Relaxed structures: LaCuRhGe2

Films of LaCuRhGe2 with (100) faces were cut to different thicknesses. Each has the bulk's composition, and bare surfaces. The in-plane lattice was held at the bulk's, and all atoms relaxed.

LaCuRhGe2 (I-4m2), relaxed in PBEsol:
{"group": "I-4m2", "cell": {"a": 4.211, "c": 10.179}, "sites": [["Cu", "2c", 0, 0.5, 0.25], ["Ge", "4e", 0, 0, 0.3737], ["La", "2a", 0, 0, 0], ["Rh", "2d", 0, 0.5, 0.75]]}

The (100) surface of LaCuRhGe2 (I-4m2), 4.2 Å film, relaxed in r2SCAN:
10
Lattice="10.2181 0 0 0 4.2592 0 0 0 15.1058" pbc="T T F"
Ge 9.096 2.13 5.916
Cu 7.952 0 6.294
Ge 1.412 2.13 6.55
La 4.843 2.13 6.848
Rh 2.243 0 7.383
Rh 7.352 2.13 7.722
La 9.952 0 8.258
Ge 6.521 0 8.555
Cu 2.843 2.13 8.812
Ge 3.987 0 9.19

The (100) surface of LaCuRhGe2 (I-4m2), 4.2 Å film, relaxed in PBEsol:
10
Lattice="10.1784 0 0 0 4.2115 0 0 0 15.1058" pbc="T T F"
Ge 9.063 2.106 5.902
Cu 7.901 0 6.293
Ge 1.41 2.106 6.542
La 4.814 2.106 6.877
Rh 2.258 0 7.377
Rh 7.348 2.106 7.729
La 9.903 0 8.229
Ge 6.499 0 8.564
Cu 2.812 2.106 8.813
Ge 3.974 0 9.204

The (100) surface of LaCuRhGe2 (I-4m2), 6.3 Å film, relaxed in r2SCAN:
15
Lattice="10.2181 0 0 0 4.2592 0 0 0 17.2116" pbc="T T F"
Ge 1.437 2.13 6.243
La 4.852 2.13 6.512
Ge 8.887 2.13 6.536
Rh 2.463 0 6.637
Cu 7.854 0 6.833
La 0.237 0 8.606
Ge 3.817 0 8.606
Ge 6.288 0 8.606
Cu 2.598 2.13 8.606
Rh 7.6 2.13 8.606
Cu 7.854 0 10.379
Rh 2.463 0 10.575
La 4.852 2.13 10.699
Ge 8.887 2.13 10.675
Ge 1.437 2.13 10.968

The (100) surface of LaCuRhGe2 (I-4m2), 6.3 Å film, relaxed in PBEsol:
15
Lattice="10.1784 0 0 0 4.2115 0 0 0 17.2116" pbc="T T F"
Ge 1.415 2.106 6.255
La 4.839 2.106 6.542
Rh 2.455 0 6.643
Ge 8.883 2.106 6.559
Cu 7.829 0 6.858
La 0.235 0 8.606
Ge 3.796 0 8.606
Ge 6.247 0 8.606
Cu 2.571 2.106 8.606
Rh 7.559 2.106 8.606
Cu 7.829 0 10.354
Rh 2.455 0 10.568
La 4.839 2.106 10.67
Ge 8.883 2.106 10.652
Ge 1.415 2.106 10.957

The (100) surface of LaCuRhGe2 (I-4m2), 8.4 Å film, relaxed in r2SCAN:
20
Lattice="10.2181 0 0 0 4.2592 0 0 0 19.3174" pbc="T T F"
Ge 1.487 2.13 6.268
Ge 9.01 2.13 6.264
Cu 7.947 0 6.66
La 4.752 2.13 6.684
Rh 2.492 0 6.844
Rh 7.564 2.13 8.212
La 0.134 0 8.48
Ge 6.326 0 8.563
Cu 2.535 2.13 8.657
Ge 3.734 0 8.953
Ge 8.844 2.13 10.365
Cu 7.644 0 10.66
Ge 1.217 2.13 10.755
La 5.243 2.13 10.838
Rh 2.455 0 11.105
Rh 7.601 2.13 12.473
La 9.861 0 12.634
Cu 2.838 2.13 12.657
Ge 6.596 0 13.049
Ge 3.901 0 13.053

The (100) surface of LaCuRhGe2 (I-4m2), 8.4 Å film, relaxed in PBEsol:
20
Lattice="10.1784 0 0 0 4.2115 0 0 0 19.3174" pbc="T T F"
Ge 1.479 2.106 6.302
Ge 8.988 2.106 6.286
Cu 7.909 0 6.681
La 4.731 2.106 6.713
Rh 2.512 0 6.875
Rh 7.52 2.106 8.223
La 0.136 0 8.478
Ge 6.28 0 8.576
Cu 2.519 2.106 8.683
Ge 3.73 0 8.984
Ge 8.819 2.106 10.333
Cu 7.608 0 10.635
Ge 1.191 2.106 10.742
La 5.225 2.106 10.84
Rh 2.431 0 11.094
Rh 7.601 2.106 12.443
La 9.82 0 12.604
Cu 2.819 2.106 12.636
Ge 3.898 0 13.031
Ge 6.568 0 13.016
